Relaxed structures: TiSn2S6

Sheets with different numbers of layers were taken from layered TiSn2S6, stacked as in the bulk. Each sheet stands free in vacuum, and its atoms and in-plane lattice relaxed.

TiSn2S6 (C2/m), relaxed in PBE+D3(BJ) (VASP):
{"group": "C2/m", "cell": {"a": 12.952, "b": 3.572, "c": 8.551, "beta": 104.07}, "sites": [["S", "4i", 0.0213, 0, 0.795], ["S", "4i", 0.1327, 0.5, 0.5182], ["S", "4i", 0.1907, 0.5, 0.1416], ["Sn", "4i", 0.1652, 0.5, 0.8284], ["Ti", "2c", 0, 0, 0.5]]}

TiSn2S6 (C2/m), relaxed in LDA (CP2K):
{"group": "C2/m", "cell": {"a": 12.561, "b": 3.54, "c": 8.431, "beta": 103.0}, "sites": [["S", "4i", 0.0189, 0, 0.7942], ["S", "4i", 0.1347, 0.5, 0.5168], ["S", "4i", 0.1883, 0.5, 0.1417], ["Sn", "4i", 0.1654, 0.5, 0.8275], ["Ti", "2c", 0, 0, 0.5]]}

A sheet of TiSn2S6 (C2/m), 1 layer, relaxed in LDA (CP2K):
9
Lattice="9.4228 -0.0003 0 -0.6584 3.4606 0 0 0 15.9773" pbc="T T F"
S 1.142 0.217 6.543
S 7.087 1.348 6.521
S 3.64 2.485 6.595
Ti 3.077 0.585 7.989
Sn -0.246 1.746 7.979
Sn 5.742 2.885 7.998
S 5.012 0.953 9.434
S 1.856 2.146 9.382
S 7.831 3.283 9.456

A sheet of TiSn2S6 (C2/m), 2 layers, relaxed in LDA (CP2K):
18
Lattice="9.4352 -0.0015 0 -0.6597 3.4675 0 0 0 21.6985" pbc="T T F"
S 7.09 1.349 6.543
S 1.183 0.225 6.638
S 3.61 2.483 6.706
Sn -0.263 1.746 8.002
Sn 5.723 2.885 8
Ti 3.098 0.589 8.184
S 5.053 0.961 9.512
S 1.834 2.145 9.502
S 7.82 3.284 9.48
S 1.056 0.201 12.197
S 7.271 1.383 12.186
S 3.845 2.528 12.218
Ti -0.208 1.757 13.515
Sn 3.153 0.6 13.697
Sn 5.942 2.927 13.698
S 8.055 3.329 14.992
S 1.706 2.121 15.061
S 5.235 0.996 15.155
